Relaxed structures: WMo2S5Te

Biaxial strain was applied to WMo2S5Te in the (0001) plane. Positive strain is tensile. Indices refer to the conventional cell of the ordered crystal (P3m1). The atoms and the rest of the lattice relaxed, so that the only stress is the imposed one.

WMo2S5Te (P3m1), relaxed in r2SCAN+D3(BJ) (our DFT code):
{"group": "P3m1", "cell": {"a": 3.226, "c": 18.929}, "sites": [["Mo", "1b", "1/3", "2/3", 0.682], ["Mo", "1c", "2/3", "1/3", 0.3248], ["S", "1a", 0, 0, 0.7614], ["S", "1b", "1/3", "2/3", 0.2436], ["S", "1b", "1/3", "2/3", 0.4058], ["S", "1c", "2/3", "1/3", 0.0831], ["S", "1c", "2/3", "1/3", 0.9203], ["Te", "1a", 0, 0, 0.5792], ["W", "1a", 0, 0, 0.0018]]}

WMo2S5Te (P3m1), relaxed in HSE06+D3(BJ) (VASP):
{"group": "P3m1", "cell": {"a": 3.167, "c": 18.1}, "sites": [["Mo", "1b", "1/3", "2/3", 0.681], ["Mo", "1c", "2/3", "1/3", 0.326], ["S", "1a", 0, 0, 0.7638], ["S", "1b", "1/3", "2/3", 0.2413], ["S", "1b", "1/3", "2/3", 0.4104], ["S", "1c", "2/3", "1/3", 0.0869], ["S", "1c", "2/3", "1/3", 0.9166], ["Te", "1a", 0, 0, 0.5742], ["W", "1a", 0, 0, 0.0018]]}

WMo2S5Te (P3m1), relaxed in LDA (SIESTA):
{"group": "P3m1", "cell": {"a": 3.196, "c": 18.243}, "sites": [["Mo", "1b", "1/3", "2/3", 0.6837], ["Mo", "1c", "2/3", "1/3", 0.324], ["S", "1a", 0, 0, 0.7662], ["S", "1b", "1/3", "2/3", 0.2395], ["S", "1b", "1/3", "2/3", 0.4082], ["S", "1c", "2/3", "1/3", 0.0863], ["S", "1c", "2/3", "1/3", 0.9169], ["Te", "1a", 0, 0, 0.5756], ["W", "1a", 0, 0, 0.0017]]}

WMo2S5Te (P3m1), -0.5% biaxial strain in the (0001) plane, relaxed in r2SCAN+D3(BJ) (our DFT code):
{"group": "P3m1", "cell": {"a": 3.209, "c": 18.983}, "sites": [["Mo", "1b", "1/3", "2/3", 0.6818], ["Mo", "1c", "2/3", "1/3", 0.3248], ["S", "1a", 0, 0, 0.7614], ["S", "1b", "1/3", "2/3", 0.2435], ["S", "1b", "1/3", "2/3", 0.4059], ["S", "1c", "2/3", "1/3", 0.0833], ["S", "1c", "2/3", "1/3", 0.9204], ["Te", "1a", 0, 0, 0.579], ["W", "1a", 0, 0, 0.0019]]}

WMo2S5Te (P3m1), -0.5% biaxial strain in the (0001) plane, relaxed in rVV10 (our DFT code):
{"group": "P3m1", "cell": {"a": 3.261, "c": 19.081}, "sites": [["Mo", "1b", "1/3", "2/3", 0.6825], ["Mo", "1c", "2/3", "1/3", 0.3242], ["S", "1a", 0, 0, 0.7627], ["S", "1b", "1/3", "2/3", 0.2422], ["S", "1b", "1/3", "2/3", 0.4059], ["S", "1c", "2/3", "1/3", 0.0842], ["S", "1c", "2/3", "1/3", 0.9198], ["Te", "1a", 0, 0, 0.5784], ["W", "1a", 0, 0, 0.0021]]}

WMo2S5Te (P3m1), -0.5% biaxial strain in the (0001) plane, relaxed in HSE06+D3(BJ) (VASP):
{"group": "P3m1", "cell": {"a": 3.151, "c": 18.146}, "sites": [["Mo", "1b", "1/3", "2/3", 0.6811], ["Mo", "1c", "2/3", "1/3", 0.326], ["S", "1a", 0, 0, 0.7639], ["S", "1b", "1/3", "2/3", 0.2413], ["S", "1b", "1/3", "2/3", 0.4105], ["S", "1c", "2/3", "1/3", 0.0869], ["S", "1c", "2/3", "1/3", 0.9165], ["Te", "1a", 0, 0, 0.5741], ["W", "1a", 0, 0, 0.0018]]}

WMo2S5Te (P3m1), -0.5% biaxial strain in the (0001) plane, relaxed in LDA (SIESTA):
{"group": "P3m1", "cell": {"a": 3.18, "c": 18.312}, "sites": [["Mo", "1b", "1/3", "2/3", 0.6835], ["Mo", "1c", "2/3", "1/3", 0.3239], ["S", "1a", 0, 0, 0.766], ["S", "1b", "1/3", "2/3", 0.2394], ["S", "1b", "1/3", "2/3", 0.4081], ["S", "1c", "2/3", "1/3", 0.0866], ["S", "1c", "2/3", "1/3", 0.9172], ["Te", "1a", 0, 0, 0.5754], ["W", "1a", 0, 0, 0.002]]}

WMo2S5Te (P3m1), +0.5% biaxial strain in the (0001) plane, relaxed in r2SCAN+D3(BJ) (our DFT code):
{"group": "P3m1", "cell": {"a": 3.242, "c": 18.861}, "sites": [["Mo", "1b", "1/3", "2/3", 0.6821], ["Mo", "1c", "2/3", "1/3", 0.3248], ["S", "1a", 0, 0, 0.7615], ["S", "1b", "1/3", "2/3", 0.2436], ["S", "1b", "1/3", "2/3", 0.4059], ["S", "1c", "2/3", "1/3", 0.0829], ["S", "1c", "2/3", "1/3", 0.9201], ["Te", "1a", 0, 0, 0.5794], ["W", "1a", 0, 0, 0.0016]]}

WMo2S5Te (P3m1), +0.5% biaxial strain in the (0001) plane, relaxed in rVV10 (our DFT code):
{"group": "P3m1", "cell": {"a": 3.294, "c": 18.934}, "sites": [["Mo", "1b", "1/3", "2/3", 0.6828], ["Mo", "1c", "2/3", "1/3", 0.3243], ["S", "1a", 0, 0, 0.7628], ["S", "1b", "1/3", "2/3", 0.2424], ["S", "1b", "1/3", "2/3", 0.4061], ["S", "1c", "2/3", "1/3", 0.0839], ["S", "1c", "2/3", "1/3", 0.9194], ["Te", "1a", 0, 0, 0.5786], ["W", "1a", 0, 0, 0.0017]]}

WMo2S5Te (P3m1), +0.5% biaxial strain in the (0001) plane, relaxed in HSE06+D3(BJ) (VASP):
{"group": "P3m1", "cell": {"a": 3.183, "c": 18.058}, "sites": [["Mo", "1b", "1/3", "2/3", 0.681], ["Mo", "1c", "2/3", "1/3", 0.326], ["S", "1a", 0, 0, 0.7637], ["S", "1b", "1/3", "2/3", 0.2415], ["S", "1b", "1/3", "2/3", 0.4104], ["S", "1c", "2/3", "1/3", 0.0867], ["S", "1c", "2/3", "1/3", 0.9166], ["Te", "1a", 0, 0, 0.5743], ["W", "1a", 0, 0, 0.0018]]}

WMo2S5Te (P3m1), +0.5% biaxial strain in the (0001) plane, relaxed in LDA (SIESTA):
{"group": "P3m1", "cell": {"a": 3.212, "c": 18.17}, "sites": [["Mo", "1b", "1/3", "2/3", 0.6839], ["Mo", "1c", "2/3", "1/3", 0.324], ["S", "1a", 0, 0, 0.7663], ["S", "1b", "1/3", "2/3", 0.2396], ["S", "1b", "1/3", "2/3", 0.4082], ["S", "1c", "2/3", "1/3", 0.0861], ["S", "1c", "2/3", "1/3", 0.9167], ["Te", "1a", 0, 0, 0.5757], ["W", "1a", 0, 0, 0.0015]]}

WMo2S5Te (P3m1), +1% biaxial strain in the (0001) plane, relaxed in r2SCAN+D3(BJ) (our DFT code):
{"group": "P3m1", "cell": {"a": 3.258, "c": 18.796}, "sites": [["Mo", "1b", "1/3", "2/3", 0.6823], ["Mo", "1c", "2/3", "1/3", 0.3248], ["S", "1a", 0, 0, 0.7616], ["S", "1b", "1/3", "2/3", 0.2437], ["S", "1b", "1/3", "2/3", 0.4059], ["S", "1c", "2/3", "1/3", 0.0827], ["S", "1c", "2/3", "1/3", 0.92], ["Te", "1a", 0, 0, 0.5796], ["W", "1a", 0, 0, 0.0014]]}

WMo2S5Te (P3m1), +1% biaxial strain in the (0001) plane, relaxed in rVV10 (our DFT code):
{"group": "P3m1", "cell": {"a": 3.31, "c": 18.874}, "sites": [["Mo", "1b", "1/3", "2/3", 0.6829], ["Mo", "1c", "2/3", "1/3", 0.3243], ["S", "1a", 0, 0, 0.7628], ["S", "1b", "1/3", "2/3", 0.2424], ["S", "1b", "1/3", "2/3", 0.4061], ["S", "1c", "2/3", "1/3", 0.0838], ["S", "1c", "2/3", "1/3", 0.9194], ["Te", "1a", 0, 0, 0.5787], ["W", "1a", 0, 0, 0.0016]]}

WMo2S5Te (P3m1), +1% biaxial strain in the (0001) plane, relaxed in HSE06+D3(BJ) (VASP):
{"group": "P3m1", "cell": {"a": 3.199, "c": 18.003}, "sites": [["Mo", "1b", "1/3", "2/3", 0.6813], ["Mo", "1c", "2/3", "1/3", 0.326], ["S", "1a", 0, 0, 0.7638], ["S", "1b", "1/3", "2/3", 0.2415], ["S", "1b", "1/3", "2/3", 0.4103], ["S", "1c", "2/3", "1/3", 0.0864], ["S", "1c", "2/3", "1/3", 0.9165], ["Te", "1a", 0, 0, 0.5746], ["W", "1a", 0, 0, 0.0016]]}

WMo2S5Te (P3m1), +1% biaxial strain in the (0001) plane, relaxed in LDA (SIESTA):
{"group": "P3m1", "cell": {"a": 3.228, "c": 18.109}, "sites": [["Mo", "1b", "1/3", "2/3", 0.6839], ["Mo", "1c", "2/3", "1/3", 0.324], ["S", "1a", 0, 0, 0.7662], ["S", "1b", "1/3", "2/3", 0.2396], ["S", "1b", "1/3", "2/3", 0.4082], ["S", "1c", "2/3", "1/3", 0.0861], ["S", "1c", "2/3", "1/3", 0.9167], ["Te", "1a", 0, 0, 0.5757], ["W", "1a", 0, 0, 0.0015]]}

WMo2S5Te (P3m1), +1% biaxial strain in the (0001) plane, other dimensions held, relaxed in r2SCAN+D3(BJ) (our DFT code):
{"group": "P3m1", "cell": {"a": 3.258, "c": 18.927}, "sites": [["Mo", "1b", "1/3", "2/3", 0.6823], ["Mo", "1c", "2/3", "1/3", 0.3248], ["S", "1a", 0, 0, 0.7611], ["S", "1b", "1/3", "2/3", 0.2442], ["S", "1b", "1/3", "2/3", 0.4053], ["S", "1c", "2/3", "1/3", 0.0822], ["S", "1c", "2/3", "1/3", 0.9205], ["Te", "1a", 0, 0, 0.5802], ["W", "1a", 0, 0, 0.0014]]}

WMo2S5Te (P3m1), +1% biaxial strain in the (0001) plane, other dimensions held, relaxed in rVV10 (our DFT code):
{"group": "P3m1", "cell": {"a": 3.31, "c": 19.006}, "sites": [["Mo", "1b", "1/3", "2/3", 0.6829], ["Mo", "1c", "2/3", "1/3", 0.3243], ["S", "1a", 0, 0, 0.7623], ["S", "1b", "1/3", "2/3", 0.2429], ["S", "1b", "1/3", "2/3", 0.4056], ["S", "1c", "2/3", "1/3", 0.0832], ["S", "1c", "2/3", "1/3", 0.9198], ["Te", "1a", 0, 0, 0.5794], ["W", "1a", 0, 0, 0.0016]]}

WMo2S5Te (P3m1), +1% biaxial strain in the (0001) plane, other dimensions held, relaxed in HSE06+D3(BJ) (VASP):
{"group": "P3m1", "cell": {"a": 3.199, "c": 18.103}, "sites": [["Mo", "1b", "1/3", "2/3", 0.6811], ["Mo", "1c", "2/3", "1/3", 0.3261], ["S", "1a", 0, 0, 0.7633], ["S", "1b", "1/3", "2/3", 0.242], ["S", "1b", "1/3", "2/3", 0.41], ["S", "1c", "2/3", "1/3", 0.0861], ["S", "1c", "2/3", "1/3", 0.9169], ["Te", "1a", 0, 0, 0.5749], ["W", "1a", 0, 0, 0.0016]]}

WMo2S5Te (P3m1), +1% biaxial strain in the (0001) plane, other dimensions held, relaxed in LDA (SIESTA):
{"group": "P3m1", "cell": {"a": 3.228, "c": 18.244}, "sites": [["Mo", "1b", "1/3", "2/3", 0.6839], ["Mo", "1c", "2/3", "1/3", 0.324], ["S", "1a", 0, 0, 0.7657], ["S", "1b", "1/3", "2/3", 0.2402], ["S", "1b", "1/3", "2/3", 0.4077], ["S", "1c", "2/3", "1/3", 0.0854], ["S", "1c", "2/3", "1/3", 0.9172], ["Te", "1a", 0, 0, 0.5765], ["W", "1a", 0, 0, 0.0013]]}
